Relaxed structures: Pb2ZnHgTe4

Hydrostatic pressure was applied to Pb2ZnHgTe4. The atoms and the lattice relaxed at each pressure.

Pb2ZnHgTe4 (P2/m), at 1.5 GPa, relaxed in r2SCAN (VASP):
{"group": "P2/m", "cell": {"a": 7.55, "b": 4.344, "c": 7.578, "beta": 109.48}, "sites": [["Hg", "1f", 0, 0.5, 0.5], ["Pb", "1a", 0, 0, 0], ["Pb", "1e", 0.5, 0.5, 0], ["Te", "2m", 0.2526, 0, 0.7254], ["Te", "2n", 0.2707, 0.5, 0.2788], ["Zn", "1g", 0.5, 0, 0.5]]}

Pb2ZnHgTe4 (P2/m), at 1.5 GPa, relaxed in PBEsol (VASP):
{"group": "P2/m", "cell": {"a": 7.44, "b": 4.283, "c": 7.485, "beta": 109.47}, "sites": [["Hg", "1f", 0, 0.5, 0.5], ["Pb", "1a", 0, 0, 0], ["Pb", "1e", 0.5, 0.5, 0], ["Te", "2m", 0.2522, 0, 0.7245], ["Te", "2n", 0.2709, 0.5, 0.2799], ["Zn", "1g", 0.5, 0, 0.5]]}

Pb2ZnHgTe4 (P2/m), at 3 GPa, relaxed in r2SCAN (VASP):
{"group": "P2/m", "cell": {"a": 7.479, "b": 4.306, "c": 7.515, "beta": 109.4}, "sites": [["Hg", "1f", 0, 0.5, 0.5], ["Pb", "1a", 0, 0, 0], ["Pb", "1e", 0.5, 0.5, 0], ["Te", "2m", 0.2529, 0, 0.7254], ["Te", "2n", 0.2704, 0.5, 0.2789], ["Zn", "1g", 0.5, 0, 0.5]]}

Pb2ZnHgTe4 (P2/m), at 3 GPa, relaxed in PBEsol (VASP):
{"group": "P2/m", "cell": {"a": 7.378, "b": 4.245, "c": 7.429, "beta": 109.42}, "sites": [["Hg", "1f", 0, 0.5, 0.5], ["Pb", "1a", 0, 0, 0], ["Pb", "1e", 0.5, 0.5, 0], ["Te", "2m", 0.2523, 0, 0.7246], ["Te", "2n", 0.271, 0.5, 0.28], ["Zn", "1g", 0.5, 0, 0.5]]}

Pb2ZnHgTe4 (P2/m), at 4.5 GPa, relaxed in r2SCAN (VASP):
{"group": "P2/m", "cell": {"a": 7.421, "b": 4.27, "c": 7.462, "beta": 109.41}, "sites": [["Hg", "1f", 0, 0.5, 0.5], ["Pb", "1a", 0, 0, 0], ["Pb", "1e", 0.5, 0.5, 0], ["Te", "2m", 0.2529, 0, 0.7256], ["Te", "2n", 0.2706, 0.5, 0.279], ["Zn", "1g", 0.5, 0, 0.5]]}

Pb2ZnHgTe4 (P2/m), at 4.5 GPa, relaxed in PBEsol (VASP):
{"group": "P2/m", "cell": {"a": 7.324, "b": 4.211, "c": 7.381, "beta": 109.36}, "sites": [["Hg", "1f", 0, 0.5, 0.5], ["Pb", "1a", 0, 0, 0], ["Pb", "1e", 0.5, 0.5, 0], ["Te", "2m", 0.2523, 0, 0.7248], ["Te", "2n", 0.2712, 0.5, 0.2801], ["Zn", "1g", 0.5, 0, 0.5]]}

Pb2ZnHgTe4 (P2/m), at 6 GPa, relaxed in r2SCAN (VASP):
{"group": "P2/m", "cell": {"a": 7.367, "b": 4.239, "c": 7.413, "beta": 109.4}, "sites": [["Hg", "1f", 0, 0.5, 0.5], ["Pb", "1a", 0, 0, 0], ["Pb", "1e", 0.5, 0.5, 0], ["Te", "2m", 0.253, 0, 0.7257], ["Te", "2n", 0.2706, 0.5, 0.279], ["Zn", "1g", 0.5, 0, 0.5]]}

Pb2ZnHgTe4 (P2/m), at 6 GPa, relaxed in PBEsol (VASP):
{"group": "P2/m", "cell": {"a": 7.276, "b": 4.179, "c": 7.336, "beta": 109.31}, "sites": [["Hg", "1f", 0, 0.5, 0.5], ["Pb", "1a", 0, 0, 0], ["Pb", "1e", 0.5, 0.5, 0], ["Te", "2m", 0.2524, 0, 0.725], ["Te", "2n", 0.2714, 0.5, 0.2801], ["Zn", "1g", 0.5, 0, 0.5]]}
